IrNiCuAg4 (Cm)

This crystal was modelled from CoNiCu5 (Cm; itself made from Cu by substitution) by replacing Co by Ir, then replacing 80% of the Cu by Ag in an ordered pattern.

Structure relaxed by r2SCAN in our DFT code. Relaxed separately: the hybrid HSE06 (our DFT code), PBEsol (our DFT code) and the machine-learned potential MACE-MPA-0.

Computing times, on virtual CPUs of a shared AMD EPYC server
Method | k-points | One run
r2SCAN (our DFT code) | 15×15×5 | 3 min on 2 CPUs
r2SCAN (VASP) | 15×15×5 | not given
PBEsol (our DFT code) | 15×15×5 | 4.1 min on 1 CPU
r2SCAN+rVV10 (our DFT code) | 15×15×5 | 1.7 min on 2 CPUs
HISS (our DFT code) | 12×12×4 | 2.4 min on 12 CPUs
HSE06 (our DFT code) | 12×12×4 | 1.7 min on 12 CPUs
MACE-MPA-0 | n/a | under 1 s on 1 CPU
One run is the wall time to compute the 7-atom cell from scratch, at fixed geometry with those k-points, plus any analysis of its bands, orbitals and charges, which differs between methods.

The properties listed below are for a state with no moment on Ni. HSE06 tends to make a metal's bands too wide and its moments too large, so a GGA is often nearer to measurement. The density of states is a broadened average over interpolated bands, and can be 20% or more from the value at the Fermi level itself.

The crystal is monoclinic (Cm). Its primitive cell in extended XYZ format, in Å:
7
Lattice="4.7073 -1.3534 0.093 4.7073 1.3534 0.093 -0.688 0 8.1944" pbc="T T T"
Ir 6.136 0 7.147
Ni 5.031 0 2.514
Ag 9.369 0 0.295
Ag 3.589 0 5.851
Ag 1.094 0 4.541
Ag 2.438 0 1.382
Cu 7.937 0 3.598

At 0 K, MACE-MPA-0 finds no imaginary vibration in a supercell of 56 atoms. In r2SCAN it is unstable against its elements.

Method | Formation energy (eV/atom) | Volume per atom (Å³) | Bulk modulus (GPa) | Density of states within 0.4 eV of E_F (states/eV per atom)
r2SCAN | 0.304 | 14.94 | n/a | 0.72
HSE06 | 0.331 | 15.16 | n/a | 0.42
PBEsol | 0.282 | 14.56 | n/a | 0.78
MACE-MPA-0 | 0.280 | 15.48 | 122 | n/a

It has no band gap in r2SCAN, and the states at the Fermi level are mainly Ir d and Ni d. It has none in HISS or HSE06 either.